Tetragonal Ti2MnNi2CoAl2 from first principles

Ti2MnNi2CoAl2 was derived from Ti2MnRh2CoAl2 (P-4m2) by replacing Rh by Ni.

We optimised the atoms and lattice with plane-wave PBEsol in our DFT code, keeping the symmetry. For comparison we relaxed it with the hybrid HSE06 (our DFT code), the machine-learned potential PET-OMat-S and the hybrid HISS (our DFT code).

Computing times, on virtual CPUs of a shared AMD EPYC server
Method | k-points | One run
PBEsol (our DFT code) | 9×9×6 | 48 s on 1 CPU
r2SCAN (VASP) | 9×9×6 | not given
HSE06 (our DFT code) | 7×7×5 | 76 s on 4 CPUs
HISS (our DFT code) | 7×7×5 | 76 s on 4 CPUs
RPA@r2SCAN (VASP) | n/a | not given
PET-OMat-S | n/a | under 1 s on 1 CPU
One run is the wall time to compute the 8-atom cell from scratch, at fixed geometry with those k-points, plus any analysis of its bands, orbitals and charges, which differs between methods. The RPA's time for a cell covers about twenty starts of its program, on the primitive cell and several k-meshes, which count as one run.

The properties listed below are for a state with no moment on Co, Mn or Ni. The formation energy's elemental references include antiferromagnetic fcc Mn. HSE06 tends to make a metal's bands too wide and its moments too large, so a GGA is often nearer to measurement. HISS tends to make a metal's bands too wide and its moments too large, so a GGA is often nearer to measurement. HISS is a doubly range-separated hybrid on PBE, with exact exchange only at middle range. The density of states is a broadened average over interpolated bands, and can be 20% or more from the value at the Fermi level itself.

Tetragonal, P-4m2 (No. 115), with a = 4.091 Å, c = 5.824 Å
Al 2g (1/2, 0, 0.251)
Ti 2g (0, 1/2, 0.250)
Mn 1a (0, 0, 0)
Co 1c (1/2, 1/2, 1/2)
Ni 1b (1/2, 1/2, 0), 1d (0, 0, 1/2)

Formation energy (eV/atom): PBEsol gives −0.550, HSE06 gives −0.331, PET-OMat-S gives −0.538
Volume per atom (Å³): PBEsol gives 12.19, HSE06 gives 12.25, PET-OMat-S gives 12.56, HISS gives 12.13
Bulk modulus (GPa): PET-OMat-S gives 172
Density of states at E_F (states/eV per atom): PBEsol gives 0.63, HSE06 gives 0.35, HISS gives 0.32

It has no band gap in PBEsol, and the states at the Fermi level are mainly Ni d, Ti d and Co d. It has none in HSE06 or HISS either.

At 0 K, PET-OMat-S finds no imaginary vibration in a supercell of 64 atoms. The RPA's numerical error is about 5 meV per atom in a crystal with a clear gap and 15 in one without, or at times three times that, so it doesn't resolve smaller differences. Its formation energies count from magnetic elements whose own energies can be 0.1 to 0.2 eV per atom off. In RPA@r2SCAN (VASP), at the PBEsol geometry and so with some strain energy, this crystal's formation energy from the elements is −0.473 eV/atom.